Relaxed structures from a DFT study of P on O's site in In2O3 (Ia-3)

They can include metastable forms and reference structures, such as a clean host or a free molecule. Learned potentials proposed many of the starting structures, and made any amorphous part.

A periodic cell (In64O95P, charge +5), relaxed in r2SCAN:
160
Lattice="-10.1568 -10.1568 0 -10.1568 0 -10.1568 0 -10.1568 -10.1568" pbc="T T T"
O -11.609 -11.501 -19.324
O -14.305 -13.81 -18.98
O -16.599 -16.21 -18.898
In -13.072 -15.237 -17.774
In -12.402 -10.158 -17.797
In -15.249 -12.719 -17.414
In -10.18 -7.598 -17.436
O -16.598 -14.265 -16.651
O -13.91 -11.13 -16.654
O -16.126 -18.933 -16.62
O -14.304 -16.662 -16.569
O -8.722 -9.123 -16.562
O -11.194 -11.675 -16.542
O -18.895 -16.57 -16.205
O -13.839 -13.928 -16.224
O -11.51 -8.891 -16.162
In -10.039 -10.313 -15.527
In -17.56 -17.963 -15.438
In -12.79 -12.416 -15.283
In -12.731 -17.443 -15.246
In -15.241 -15.215 -15.227
In -17.799 -13.028 -15.227
O -13.886 -18.966 -14.26
O -11.598 -13.834 -14.271
O -13.859 -8.838 -14.293
O -16.647 -16.536 -14.244
O -8.787 -11.507 -14.216
O -11.146 -16.632 -13.911
O -8.774 -14.337 -13.868
O -16.211 -13.787 -13.895
O -14.293 -11.647 -13.934
O -6.588 -9.091 -13.889
O -11.017 -6.592 -13.922
O -13.899 -16.189 -13.816
O -18.986 -14.274 -13.804
O -11.548 -10.992 -13.642
In -10.097 -12.952 -13.079
In -15.223 -17.727 -13.02
P -10.585 -10.054 -12.831
In -12.374 -15.259 -12.681
In -17.411 -15.17 -12.684
In -13.452 -10.168 -12.691
In -7.817 -10.184 -12.698
In -2.903 -10.163 -12.696
In -12.372 -5.067 -12.702
In -10.174 -17.781 -12.373
In -5.063 -12.753 -12.373
In -15.269 -12.731 -12.319
In -10.072 -7.35 -12.285
O -9.833 -11.095 -11.851
O -11.525 -9.276 -11.844
O -11.533 -19.344 -11.574
O -8.83 -16.205 -11.591
O -13.861 -14.239 -11.571
O -16.576 -11.115 -11.576
O -11.068 -13.803 -11.478
O -19.357 -11.59 -11.467
O -6.562 -11.231 -11.508
O -14.284 -8.675 -11.455
O -4.16 -8.749 -11.507
O -6.048 -6.47 -11.5
O -8.77 -5.936 -11.505
O -11.15 -3.683 -11.482
O -8.779 -8.758 -11.278
O -11.595 -16.581 -11.136
O -16.656 -13.886 -11.088
O -6.497 -13.936 -11.145
O -13.855 -11.49 -11.091
O -3.725 -11.512 -11.134
O -11.596 -6.469 -11.12
In -7.642 -17.448 -10.166
In -0.022 -10.153 -10.151
In -2.554 -7.958 -10.161
In -15.248 -5.099 -10.163
In -10.172 -15.282 -10.143
In -15.212 -15.216 -10.138
In -12.679 -13.017 -10.147
In -17.8 -12.348 -10.143
In -15.289 -10.166 -10.1
In -5.076 -10.142 -10.149
In -12.788 -7.896 -10.111
In -7.576 -7.219 -10.139
In -10.184 -5.041 -10.093
In -12.734 -2.876 -10.149
In -7.418 -12.501 -9.961
In -10.059 -10.041 -9.907
O -8.748 -13.901 -9.196
O -11.535 -11.446 -9.203
O -16.688 -8.816 -9.168
O -6.556 -8.83 -9.235
O -13.837 -6.386 -9.171
O -3.65 -6.414 -9.188
O -8.737 -3.734 -9.161
O -11.182 -8.654 -8.886
O -9.192 -16.666 -8.802
O -14.238 -13.794 -8.815
O -16.232 -11.609 -8.795
O -5.978 -11.543 -8.773
O -8.729 -11.184 -8.829
O -0.99 -8.74 -8.785
O -9.199 -6.526 -8.833
O -11.497 -14.265 -8.74
O -13.904 -9.183 -8.734
O -3.767 -9.171 -8.731
O -6.406 -6.038 -8.721
O -11.535 -4.106 -8.716
O -8.86 -0.948 -8.664
In -10.184 -12.722 -7.952
In -15.245 -7.597 -7.981
In -5.083 -7.602 -7.961
In -10.176 -2.566 -7.977
In -7.964 -15.233 -7.622
In -17.411 -10.187 -7.625
In -12.398 -10.171 -7.6
In -7.267 -10.13 -7.612
In -7.955 -5.083 -7.616
In -2.876 -5.087 -7.614
In -10.178 -7.599 -7.265
In -5.076 -2.567 -7.275
O -8.865 -9.21 -6.564
O -13.916 -11.158 -6.505
O -11.531 -6.056 -6.52
O -1.343 -6.071 -6.477
O -6.404 -4.128 -6.514
O -9.192 -13.812 -6.434
O -11.14 -11.586 -6.436
O -6.083 -8.713 -6.441
O -4.084 -6.536 -6.416
O -9.198 -3.638 -6.403
O -6.536 -11.502 -6.068
O -11.613 -8.82 -6.079
O -8.742 -6.424 -6.067
O -3.648 -3.758 -6.041
O -6.54 -1.337 -6.012
In -10.16 -15.206 -5.091
In -12.704 -12.374 -5.073
In -10.178 -10.168 -5.082
In -5.14 -10.155 -5.129
In -7.646 -7.967 -5.088
In -2.526 -7.321 -5.087
In -10.184 -5.11 -5.135
In -5.054 -5.107 -5.093
In -7.578 -2.937 -5.106
In -5.071 -0.027 -5.091
O -8.759 -11.5 -4.096
O -6.497 -6.431 -4.141
O -1.433 -3.768 -4.096
O -9.204 -8.731 -3.764
O -11.532 -11.146 -3.661
O -6.423 -9.2 -3.656
O -3.685 -6.091 -3.663
O -6.049 -3.692 -3.738
O -4.156 -1.418 -3.73
In -10.171 -12.699 -2.859
In -5.112 -7.592 -2.912
In -7.981 -10.16 -2.537
In -7.261 -5.141 -2.549
O -3.746 -4.136 -1.421
O -6.055 -6.531 -1.341
O -8.761 -8.821 -0.978

A periodic cell (In32O47P, charge +5), relaxed in r2SCAN:
80
Lattice="0 0 -10.1568 0 10.1568 0 10.1568 0 0" pbc="T T T"
In 2.511 2.826 -10.12
In 5.079 5.068 -10.107
In 10.1 5.057 -10.089
In 7.582 7.245 -10.126
In 2.527 7.998 -10.145
O 3.638 1.283 -9.25
O 6.538 3.696 -9.193
O 1.351 6.486 -9.236
O 8.735 8.77 -9.202
O 6.488 0.852 -8.854
O 9.204 1.378 -8.845
O 6.017 6.447 -8.767
O 4.094 8.701 -8.825
O 8.78 6.001 -8.673
O 1.303 9.244 -8.669
O 1.005 3.661 -8.626
O 3.739 3.989 -8.489
In 5.247 2.374 -8.163
In 10.107 7.59 -7.958
In 2.207 5.281 -7.806
In 7.941 10.059 -7.669
In 7.24 5.033 -7.581
In 2.896 10.133 -7.638
In 10.011 2.508 -7.311
In 5.059 7.583 -7.281
O 4.168 1.428 -6.555
O 6.384 9.164 -6.533
O 5.943 3.616 -6.367
O 8.821 4.052 -6.434
O 0.966 6.349 -6.42
O 9.117 8.625 -6.419
O 3.701 5.781 -6.328
O 1.36 0.96 -6.229
O 3.61 8.751 -6.062
O 8.693 1.27 -6.049
In 3.746 3.458 -6.026
O 6.502 6.431 -6.041
O 1.626 3.228 -5.435
In 5.047 10.143 -5.181
In 9.949 9.973 -5.076
In 7.584 2.819 -5.04
In 10.092 5.081 -5.004
In 2.488 7.235 -5.039
In 7.551 7.956 -5.036
P 1.576 1.754 -4.809
In 5.348 5.405 -4.69
O 2.907 1.263 -4.115
O 6.262 1.37 -4.109
O 8.678 6.398 -4.066
O 1.331 8.845 -4.097
O 3.905 3.9 -3.998
O 5.95 8.769 -3.76
O 9.248 3.564 -3.727
O 6.575 4.105 -3.586
O 1.305 6.032 -3.625
O 4.029 6.628 -3.631
O 8.728 9.143 -3.598
In 5.151 2.695 -2.774
In 10.096 7.578 -2.817
In 7.189 0.002 -2.543
In 2.161 10.029 -2.523
In 2.837 5.12 -2.436
In 8.017 5.085 -2.44
In 10.132 2.576 -2.14
In 5.083 7.632 -2.121
O 8.811 0.957 -1.489
O 3.739 9.232 -1.495
O 6.009 1.43 -1.356
O 6.388 6.019 -1.411
O 1.33 4.101 -1.3
O 9.175 6.49 -1.272
O 0.959 8.697 -1.316
O 1.409 1.328 -1.167
O 4.07 3.669 -1.236
O 6.5 8.798 -0.97
O 8.745 3.722 -0.925
O 3.644 6.426 -0.874
In 7.644 2.152 -0.054
In 5.067 10.102 -0.04
In 10.119 10.114 -0.037

A periodic cell (In32O47P, charge +5), relaxed in r2SCAN:
80
Lattice="0 0 -10.1568 0 10.1568 0 10.1568 0 0" pbc="T T T"
In 2.575 7.921 -10.1
In 10.147 10.122 -10.144
O 3.701 1.26 -9.301
O 1.312 6.491 -9.271
O 6.526 3.666 -9.232
O 8.737 8.786 -9.201
O 6.532 0.84 -8.853
O 0.926 3.652 -8.912
O 9.233 1.416 -8.803
O 6 6.427 -8.84
O 4.14 8.678 -8.821
O 8.796 6.005 -8.733
O 3.684 3.971 -8.58
O 1.342 9.289 -8.592
In 5.252 2.345 -8.198
In 10.098 7.63 -7.979
In 2.035 5.24 -7.809
In 7.229 5.041 -7.683
In 2.995 10.107 -7.665
In 8.014 10.125 -7.631
In 10.065 2.676 -7.332
In 5.116 7.582 -7.309
O 4.157 1.388 -6.57
O 8.675 4.078 -6.481
O 6.427 9.196 -6.535
O 5.794 3.625 -6.375
O 3.709 5.771 -6.378
O 0.95 6.555 -6.438
O 9.203 8.74 -6.415
In 3.513 3.429 -6.279
O 1.408 3.816 -6.272
O 6.58 6.464 -6.137
O 3.652 8.726 -6.061
O 8.901 1.33 -6.035
O 1.671 1.313 -5.398
In 7.587 2.794 -5.081
In 10.121 5.079 -5.115
In 2.511 7.214 -5.073
In 7.634 7.986 -5.089
In 10.148 10.049 -5.08
In 5.056 10.098 -5.138
In 5.371 5.334 -4.948
O 3.098 3.274 -4.171
O 6.37 1.304 -4.14
P 2.209 1.923 -4.059
O 8.676 6.37 -4.13
O 1.41 8.845 -4.039
O 9.21 3.551 -3.796
O 5.993 8.679 -3.776
O 6.366 4.037 -3.657
O 1.31 6.037 -3.674
O 4.074 6.356 -3.685
O 8.827 9.175 -3.659
O 3.466 0.975 -3.593
In 10.103 7.56 -2.855
In 5.125 2.495 -2.799
In 7.27 10.093 -2.555
In 7.964 5.023 -2.547
In 2.777 5.11 -2.446
In 2.189 9.89 -2.344
In 0.03 2.527 -2.215
In 5.119 7.516 -2.179
O 8.869 0.923 -1.498
O 6.075 1.351 -1.36
O 4.054 3.62 -1.402
O 1.317 4.066 -1.404
O 6.401 5.946 -1.439
O 9.139 6.455 -1.365
O 3.801 9.063 -1.417
O 0.942 8.596 -1.233
O 1.417 1.25 -1.054
O 8.727 3.686 -1.035
O 6.547 8.732 -1.02
O 3.64 6.352 -0.907
In 7.696 2.134 -0.074
In 10.083 5.054 -0.054
In 5.148 10.035 -0.051
In 2.502 2.799 -0.01
In 5.062 5.008 -0.009
In 7.614 7.219 -0.008

A periodic cell (In32O47P, charge +5), relaxed in HSE06:
80
Lattice="0 0 -10.1568 0 10.1568 0 10.1568 0 0" pbc="T T T"
In 7.553 2.176 -10.156
In 10.147 5.125 -10.119
In 0.035 10.082 -10.138
O 1.422 6.465 -9.259
O 8.768 8.739 -9.276
O 3.67 1.328 -9.216
O 6.5 3.725 -9.207
O 6.411 0.945 -8.784
O 3.772 4.106 -8.774
O 6.052 6.488 -8.831
O 4.132 8.721 -8.833
O 9.134 1.324 -8.661
O 1.062 3.707 -8.659
O 8.827 6.025 -8.704
O 1.351 9.192 -8.706
In 5.101 2.532 -8.038
In 0.013 7.596 -8.04
In 2.34 5.269 -7.819
In 7.835 9.927 -7.839
In 7.248 5.079 -7.657
In 2.94 10.122 -7.664
In 0.003 2.529 -7.36
In 5.091 7.601 -7.303
O 4.236 1.347 -6.502
O 5.975 3.69 -6.47
O 8.785 4.021 -6.466
O 3.743 6.046 -6.509
O 1.018 6.454 -6.495
O 9.143 8.726 -6.52
O 6.438 9.164 -6.514
O 1.418 1.015 -6.422
O 6.526 6.412 -6.063
O 3.655 8.798 -6.058
O 9.259 1.631 -5.313
O 0.995 3.378 -5.326
In 2.872 2.185 -5.222
In 10.025 5.328 -5.193
In 0.138 9.832 -5.249
In 7.383 2.922 -5.148
In 5.106 5.14 -5.068
In 2.598 7.253 -5.064
In 7.575 7.954 -5.062
In 5.085 10.078 -5.075
P 0.091 2.464 -4.385
O 6.474 1.328 -4.173
O 3.7 3.751 -4.172
O 8.671 6.39 -4.061
O 1.501 8.864 -4.064
O 3.632 0.981 -3.676
O 9.282 3.511 -3.704
O 6.485 4.11 -3.65
O 1.301 6.071 -3.706
O 4.108 6.491 -3.733
O 6.071 8.737 -3.734
O 8.885 9.165 -3.715
In 5.091 2.541 -2.865
In 0.002 7.607 -2.817
In 7.32 10.136 -2.554
In 2.858 5.092 -2.547
In 7.901 5.124 -2.461
In 2.305 10.057 -2.459
In 5.101 7.6 -2.203
In 10.154 2.55 -1.782
O 6.078 1.4 -1.399
O 4.099 3.662 -1.396
O 6.388 6.054 -1.421
O 3.809 9.148 -1.423
O 8.839 0.951 -1.329
O 1.348 4.113 -1.316
O 9.174 6.479 -1.333
O 1.016 8.719 -1.333
O 1.485 1.297 -1.02
O 3.648 6.401 -0.991
O 6.544 8.813 -0.997
O 8.693 3.765 -0.917
In 2.63 2.88 -0.008
In 5.082 5.081 -0.036
In 7.584 7.244 -0.02
In 2.602 7.957 -0.015
In 5.104 10.132 -0.041

A periodic cell (In32O47P, charge +4, net moment 1 μB), relaxed in HSE06:
80
Lattice="0 0 -10.1568 0 10.1568 0 10.1568 0 0" pbc="T T T"
In 5.088 5.086 -10.155
In 7.599 2.2 -10.11
In 2.584 7.916 -10.108
In 10.147 10.151 -10.113
O 3.675 1.381 -9.298
O 6.512 3.748 -9.181
O 1.426 6.408 -9.171
O 8.733 8.772 -9.229
O 1.004 3.643 -8.84
O 8.803 5.975 -8.758
O 6.06 6.5 -8.814
O 4.117 8.743 -8.813
O 6.422 0.959 -8.74
O 3.747 4.112 -8.747
O 9.169 1.37 -8.636
O 1.288 9.225 -8.518
In 10.082 7.505 -8.074
In 5.124 2.594 -8.013
In 3.018 0.107 -7.766
In 2.254 5.12 -7.656
In 7.901 10.048 -7.695
In 7.279 5.068 -7.617
In 0.053 2.611 -7.286
In 5.087 7.597 -7.31
O 1.463 1.113 -6.533
O 4.214 1.427 -6.501
O 8.831 4.052 -6.459
O 3.778 6.08 -6.502
O 9.153 8.722 -6.495
O 6.353 9.18 -6.499
O 6.062 3.684 -6.415
O 0.976 6.725 -6.349
O 1.455 3.84 -6.076
O 6.543 6.434 -6.058
O 3.373 8.916 -6.023
In 0.936 9.328 -5.922
O 8.777 1.291 -5.607
In 2.743 2.349 -5.285
In 5.013 0.003 -5.069
In 0.002 5.15 -5.086
In 5.152 5.115 -5.067
In 7.586 7.988 -5.1
In 7.544 2.991 -5.014
In 2.675 7.138 -4.989
P 9.549 0.666 -4.379
O 6.372 1.401 -4.099
O 3.713 3.777 -4.136
O 8.803 6.598 -4.06
O 1.474 8.723 -3.974
O 8.76 9.595 -3.778
O 3.493 1.035 -3.743
O 9.229 3.724 -3.718
O 1.397 5.986 -3.651
O 4.189 6.476 -3.696
O 6.066 8.781 -3.739
O 6.447 4.164 -3.615
In 5.045 2.587 -2.872
In 0.141 7.5 -2.78
In 7.132 0.078 -2.469
In 2.907 5.056 -2.501
In 7.977 5.124 -2.511
In 2.27 10.059 -2.463
In 5.117 7.603 -2.173
In 10.033 2.573 -2.13
O 1.317 4.079 -1.436
O 6.436 6.059 -1.408
O 3.782 9.157 -1.402
O 8.756 0.952 -1.318
O 5.997 1.472 -1.326
O 4.097 3.675 -1.349
O 9.216 6.479 -1.319
O 1.359 1.333 -1.162
O 1.006 8.71 -1.24
O 3.664 6.416 -0.961
O 6.507 8.822 -0.973
O 8.7 3.731 -0.942
In 2.535 2.897 -0.055
In 5.105 0.001 -0.016
In 0.004 5.033 0.001
In 7.598 7.249 -0.016

A periodic cell (In32O47P, charge +3), relaxed in HSE06:
80
Lattice="0 0 -10.1568 0 10.1568 0 10.1568 0 0" pbc="T T T"
In 5.083 5.079 -10.153
In 5.113 10.153 -10.154
In 7.607 2.194 -10.094
In 2.579 7.917 -10.109
In 0.001 10.142 -10.11
O 3.683 1.372 -9.288
O 6.513 3.746 -9.18
O 1.435 6.391 -9.185
O 8.739 8.766 -9.2
O 0.997 3.637 -8.839
O 3.741 4.104 -8.751
O 8.826 5.993 -8.755
O 6.07 6.488 -8.809
O 4.147 8.724 -8.802
O 6.43 0.957 -8.724
O 1.336 9.201 -8.658
O 9.172 1.371 -8.602
In 5.122 2.588 -8.009
In 10.141 7.531 -8.044
In 3.007 0.066 -7.767
In 2.242 5.105 -7.653
In 7.931 10.052 -7.68
In 7.292 5.082 -7.619
In 0.043 2.617 -7.269
In 5.122 7.599 -7.299
O 1.514 1.14 -6.633
O 4.235 1.417 -6.502
O 8.829 4.082 -6.483
O 3.794 6.085 -6.518
O 9.22 8.742 -6.481
O 6.387 9.194 -6.486
O 6.058 3.71 -6.421
O 0.992 6.6 -6.386
O 1.455 3.814 -6.066
O 6.565 6.461 -6.041
O 3.38 8.935 -6.011
In 0.869 9.546 -5.687
O 8.812 1.414 -5.535
In 2.762 2.35 -5.31
In 5.01 0.001 -5.059
In 5.153 5.135 -5.065
In 10.146 5.157 -5.101
In 7.621 8.039 -5.078
In 7.539 3.019 -5.007
In 2.654 7.138 -5.032
P 9.585 0.761 -4.271
O 6.345 1.409 -4.09
O 3.717 3.776 -4.144
O 8.811 6.652 -4.051
O 1.556 8.651 -3.923
O 3.461 1.034 -3.749
O 9.183 3.833 -3.732
O 1.394 5.966 -3.663
O 4.17 6.477 -3.703
O 6.049 8.778 -3.731
O 8.723 9.659 -3.724
O 6.425 4.179 -3.606
In 5.04 2.589 -2.874
In 0.16 7.475 -2.77
In 2.893 5.046 -2.509
In 7.976 5.133 -2.507
In 7.127 0.077 -2.448
In 2.271 10.051 -2.444
In 9.988 2.502 -2.212
In 5.11 7.596 -2.173
O 1.307 4.041 -1.458
O 6.438 6.058 -1.396
O 3.786 9.157 -1.384
O 5.983 1.47 -1.317
O 4.089 3.671 -1.348
O 9.217 6.464 -1.309
O 0.998 8.692 -1.259
O 8.723 0.912 -1.23
O 1.359 1.311 -1.141
O 8.707 3.698 -0.966
O 3.665 6.412 -0.964
O 6.498 8.804 -0.96
In 2.516 2.874 -0.061
In 0.002 5.007 -0.011
In 7.617 7.247 -0.001

A periodic cell (In32O47P, charge +2, net moment 1 μB), relaxed in HSE06:
80
Lattice="0 0 -10.1568 0 10.1568 0 10.1568 0 0" pbc="T T T"
In 5.093 10.141 -10.155
In 2.632 2.911 -10.11
In 0.014 5.168 -10.117
In 7.597 7.287 -10.149
In 2.57 7.933 -10.122
In 10.15 10.067 -10.116
O 3.691 1.345 -9.177
O 6.505 3.738 -9.212
O 8.717 8.799 -9.163
O 1.438 6.435 -9.15
O 9.205 1.433 -8.882
O 6.413 0.963 -8.758
O 0.974 3.656 -8.837
O 6.045 6.505 -8.817
O 4.108 8.739 -8.807
O 3.761 4.127 -8.724
O 8.814 6.071 -8.737
O 1.342 9.163 -8.716
In 5.102 2.542 -8.001
In 10.152 7.622 -7.962
In 7.906 10.125 -7.659
In 2.227 5.111 -7.632
In 7.263 5.097 -7.648
In 2.887 10.152 -7.636
In 10.138 2.541 -7.333
In 5.07 7.619 -7.275
O 8.798 4.118 -6.551
O 1.369 0.999 -6.517
O 5.997 3.695 -6.465
O 3.738 6.076 -6.49
O 6.394 9.168 -6.499
O 4.168 1.416 -6.45
O 0.997 6.567 -6.425
O 9.142 8.689 -6.428
O 8.645 1.325 -6.186
O 1.422 3.784 -6.092
O 6.508 6.418 -6.051
O 3.629 8.831 -6.041
In 2.685 2.296 -5.253
In 7.485 2.824 -5.242
In 10.14 5.178 -5.211
In 10.097 10.087 -5.203
In 5.102 5.125 -5.073
In 2.547 7.306 -5.062
In 7.577 7.941 -5.067
In 5.043 10.127 -5.075
O 6.42 1.333 -4.131
O 9.307 3.355 -4.068
O 3.725 3.764 -4.133
O 8.727 6.328 -4.099
O 1.397 8.928 -4.077
P 0.247 2.185 -3.941
O 3.535 1.027 -3.69
O 6.532 4.079 -3.695
O 1.325 6.069 -3.682
O 4.098 6.512 -3.727
O 6.022 8.74 -3.732
O 8.786 9.134 -3.674
In 5.076 2.551 -2.892
In 10.147 7.616 -2.879
In 2.876 5.09 -2.545
In 7.91 5.127 -2.507
In 2.267 10.058 -2.454
In 7.271 10.15 -2.547
In 5.085 7.608 -2.189
In 0.075 2.529 -1.606
O 6.037 1.409 -1.376
O 4.123 3.67 -1.365
O 6.401 6.061 -1.417
O 3.781 9.153 -1.399
O 8.799 0.912 -1.338
O 1.395 4.184 -1.29
O 9.165 6.515 -1.344
O 0.995 8.689 -1.325
O 8.697 3.781 -0.995
O 3.655 6.415 -0.971
O 6.511 8.816 -0.977
O 1.547 1.24 -0.888
In 7.566 2.171 0
In 5.077 5.093 -0.004

A periodic cell (In32O47P, charge +1), relaxed in HSE06:
80
Lattice="0 0 -10.1568 0 10.1568 0 10.1568 0 0" pbc="T T T"
In 7.559 2.158 -10.14
In 2.616 2.902 -10.123
In 0.019 5.14 -10.135
In 7.602 7.275 -10.149
In 2.566 7.928 -10.12
In 5.083 10.14 -10.143
In 10.147 10.057 -10.101
O 3.687 1.347 -9.165
O 6.5 3.729 -9.205
O 1.431 6.428 -9.159
O 8.709 8.787 -9.144
O 9.194 1.422 -8.875
O 0.962 3.638 -8.889
O 6.045 6.501 -8.816
O 4.101 8.741 -8.795
O 6.397 0.96 -8.738
O 3.764 4.125 -8.737
O 8.819 6.065 -8.748
O 1.342 9.143 -8.719
In 5.083 2.541 -7.966
In 10.145 7.626 -7.94
In 2.242 5.131 -7.658
In 2.867 0.009 -7.618
In 7.267 5.09 -7.649
In 7.908 10.133 -7.642
In 10.152 2.545 -7.35
In 5.076 7.63 -7.267
O 1.325 0.989 -6.578
O 8.809 4.124 -6.583
O 6.02 3.691 -6.453
O 3.751 6.091 -6.496
O 6.389 9.174 -6.486
O 4.119 1.447 -6.409
O 1 6.593 -6.416
O 9.144 8.718 -6.401
O 8.621 1.348 -6.203
O 1.456 3.838 -6.202
O 6.516 6.421 -6.052
O 3.633 8.843 -6.037
In 2.596 2.321 -5.185
In 7.546 2.845 -5.21
In 0.015 5.146 -5.215
In 5.111 5.122 -5.078
In 2.55 7.318 -5.06
In 7.583 7.941 -5.057
In 10.063 10.148 -5.14
In 5.036 10.153 -5.062
O 6.453 1.335 -4.121
O 9.405 3.4 -4.115
O 3.757 3.773 -4.128
O 8.743 6.321 -4.108
O 1.406 8.921 -4.064
P 0.383 2.166 -3.951
O 6.551 4.079 -3.69
O 1.344 6.068 -3.684
O 4.107 6.513 -3.73
O 6.013 8.741 -3.726
O 3.602 0.999 -3.642
O 8.765 9.096 -3.641
In 5.086 2.537 -2.895
In 0.001 7.608 -2.887
In 2.878 5.071 -2.553
In 7.939 5.115 -2.519
In 7.266 10.14 -2.535
In 2.267 10.062 -2.45
In 5.085 7.602 -2.185
In 0.043 2.473 -1.662
O 6.028 1.399 -1.361
O 4.128 3.658 -1.365
O 6.413 6.048 -1.42
O 3.772 9.141 -1.382
O 8.763 0.874 -1.294
O 1.387 4.159 -1.322
O 9.176 6.501 -1.346
O 0.99 8.679 -1.319
O 8.695 3.752 -1.009
O 3.658 6.405 -0.969
O 6.499 8.801 -0.961
O 1.536 1.224 -0.871
In 5.083 5.081 -0.009

A periodic cell (In32O47P, net moment 1 μB), relaxed in HSE06:
80
Lattice="0 0 -10.1568 0 10.1568 0 10.1568 0 0" pbc="T T T"
In 7.561 2.162 -10.14
In 2.616 2.899 -10.122
In 0.016 5.14 -10.134
In 7.602 7.277 -10.15
In 2.568 7.927 -10.119
In 5.085 10.14 -10.142
In 10.149 10.054 -10.101
O 3.685 1.345 -9.164
O 6.5 3.732 -9.205
O 1.431 6.428 -9.158
O 8.708 8.788 -9.144
O 9.194 1.421 -8.875
O 0.963 3.638 -8.888
O 6.045 6.505 -8.819
O 4.102 8.742 -8.796
O 6.398 0.962 -8.733
O 3.766 4.125 -8.734
O 8.819 6.066 -8.745
O 1.342 9.143 -8.714
In 5.083 2.542 -7.963
In 10.143 7.627 -7.938
In 2.245 5.133 -7.658
In 7.267 5.092 -7.651
In 2.865 0.011 -7.617
In 7.908 10.13 -7.64
In 10.151 2.545 -7.354
In 5.076 7.63 -7.27
O 1.322 0.99 -6.577
O 8.809 4.121 -6.587
O 6.019 3.692 -6.452
O 3.753 6.091 -6.496
O 6.387 9.176 -6.486
O 4.12 1.447 -6.407
O 1.002 6.597 -6.417
O 9.142 8.714 -6.398
O 8.623 1.344 -6.201
O 1.455 3.841 -6.202
O 6.518 6.421 -6.055
O 3.629 8.846 -6.039
In 2.598 2.326 -5.189
In 7.541 2.841 -5.214
In 0.011 5.151 -5.22
In 5.112 5.123 -5.076
In 2.549 7.32 -5.059
In 7.584 7.939 -5.056
In 10.066 10.145 -5.138
In 5.035 10.153 -5.06
O 6.458 1.332 -4.119
O 9.407 3.393 -4.128
O 3.754 3.776 -4.127
O 8.739 6.317 -4.11
O 1.405 8.921 -4.067
P 0.385 2.168 -3.948
O 6.549 4.076 -3.692
O 1.339 6.065 -3.685
O 4.105 6.515 -3.731
O 6.013 8.738 -3.728
O 3.601 1.004 -3.646
O 8.77 9.096 -3.639
In 5.087 2.538 -2.894
In 0.002 7.605 -2.884
In 2.875 5.073 -2.553
In 7.936 5.115 -2.519
In 2.271 10.059 -2.454
In 7.268 10.139 -2.535
In 5.085 7.601 -2.188
In 0.044 2.475 -1.649
O 6.028 1.4 -1.359
O 4.126 3.655 -1.363
O 6.409 6.048 -1.424
O 3.778 9.139 -1.385
O 8.765 0.872 -1.294
O 1.387 4.163 -1.321
O 9.174 6.506 -1.344
O 0.994 8.676 -1.318
O 8.69 3.757 -1.01
O 3.655 6.402 -0.969
O 6.503 8.804 -0.962
O 1.542 1.218 -0.872
In 5.082 5.08 -0.01

A periodic cell (In32O47P, charge -1), relaxed in HSE06:
80
Lattice="0 0 -10.1568 0 10.1568 0 10.1568 0 0" pbc="T T T"
In 7.581 2.174 -10.129
In 2.533 2.895 -10.117
In 10.144 5.129 -10.124
In 0.002 10.142 -10.137
O 3.696 1.351 -9.189
O 6.487 3.739 -9.181
O 1.429 6.424 -9.18
O 8.723 8.808 -9.186
O 9.162 1.426 -8.828
O 0.939 3.684 -8.817
O 6.048 6.492 -8.821
O 4.116 8.721 -8.847
O 6.396 0.954 -8.742
O 3.739 4.115 -8.733
O 8.799 6.068 -8.721
O 1.344 9.129 -8.745
In 5.098 2.547 -7.973
In 0.005 7.607 -7.964
In 2.902 10.135 -7.666
In 7.934 0 -7.646
In 2.192 5.096 -7.633
In 7.284 5.066 -7.61
In 0.011 2.519 -7.294
In 5.078 7.615 -7.289
O 1.353 0.949 -6.68
O 4.167 1.407 -6.455
O 8.836 4.099 -6.505
O 3.753 6.048 -6.518
O 9.146 8.692 -6.455
O 6.421 9.163 -6.511
O 6.069 3.652 -6.42
O 0.966 6.502 -6.423
O 8.676 1.33 -6.144
O 1.467 3.774 -6.132
O 6.508 6.413 -6.063
O 3.671 8.81 -6.078
In 2.683 2.259 -5.208
In 10.132 10.046 -5.198
In 7.663 2.871 -5.065
In 0.021 5.04 -5.069
In 5.107 5.089 -5.08
In 2.556 7.243 -5.097
In 7.606 7.941 -5.069
In 5.117 10.14 -5.08
O 1.416 8.704 -4.156
O 6.576 1.331 -4.107
O 3.721 3.765 -4.135
O 8.75 6.432 -4.134
P 0.88 1.586 -3.792
O 3.884 0.937 -3.659
O 9.1 3.763 -3.699
O 1.351 5.988 -3.657
O 4.112 6.499 -3.74
O 6.05 8.71 -3.737
O 8.784 9.126 -3.659
O 6.403 4.111 -3.649
In 5.101 2.53 -2.895
In 0.013 7.605 -2.902
In 7.933 5.127 -2.561
In 2.881 5.042 -2.55
In 2.22 10.15 -2.535
In 7.302 10.154 -2.546
In 5.065 7.619 -2.206
In 10.065 2.649 -1.954
O 6.407 6.06 -1.422
O 3.724 9.176 -1.431
O 8.758 0.953 -1.338
O 6.041 1.423 -1.344
O 4.1 3.649 -1.348
O 1.346 4.184 -1.331
O 9.165 6.519 -1.342
O 0.971 8.705 -1.34
O 3.655 6.415 -0.982
O 6.485 8.815 -0.98
O 8.665 3.793 -0.886
O 1.404 1.35 -0.777
In 5.069 0.006 -0.028
In 5.069 5.077 -0.011
In 7.601 7.286 -0.003
In 2.529 7.947 -0.02
